Relaxed structures: Sb2S3

In a sheet of Sb2S3, a fraction x of the S atoms was replaced by Se. Every composition used one cell of 10 atoms with 6 of these sites, and the atoms and the in-plane lattice relaxed.

A sheet of Sb2S3, relaxed in PBEsol (VASP):
10
Lattice="3.7762 0 0 -1.8881 6.9707 0 0 0 19.3727" pbc="T T F"
S 1.888 0.56 6.411
S 1.888 4.435 6.602
Sb 1.888 6.62 7.82
Sb 0 3.147 7.962
S 0 4.971 9.635
S 1.888 2 9.738
Sb 1.888 3.824 11.411
Sb 0 0.351 11.553
S 0 2.536 12.771
S 0 6.411 12.962

A sheet of Sb4SeS5, relaxed in PBEsol (VASP):
10
Lattice="3.8018 0 0 -1.9009 6.9775 0 0 0 19.728" pbc="T T F"
S 1.901 0.54 6.576
S 1.901 4.414 6.77
Sb 1.901 6.61 7.977
Sb 0 3.139 8.129
S 0 4.989 9.768
S 1.901 2.015 9.928
Sb 1.901 3.884 11.557
Sb 0 0.338 11.726
Se 0 2.581 13.095
S 0 6.377 13.114

A sheet of Sb2Se2S, relaxed in PBEsol (VASP):
10
Lattice="3.8889 0 0 -1.9445 7.0494 0 0 0 19.8812" pbc="T T F"
Se 1.944 0.577 6.429
S 1.944 4.392 6.851
Sb 1.944 6.652 7.954
Sb 0 3.152 8.222
Se 0 5.143 9.911
S 1.944 2.057 10.025
Sb 1.944 3.897 11.714
Sb 0 0.388 11.789
Se 0 2.581 13.211
Se 0 6.409 13.299
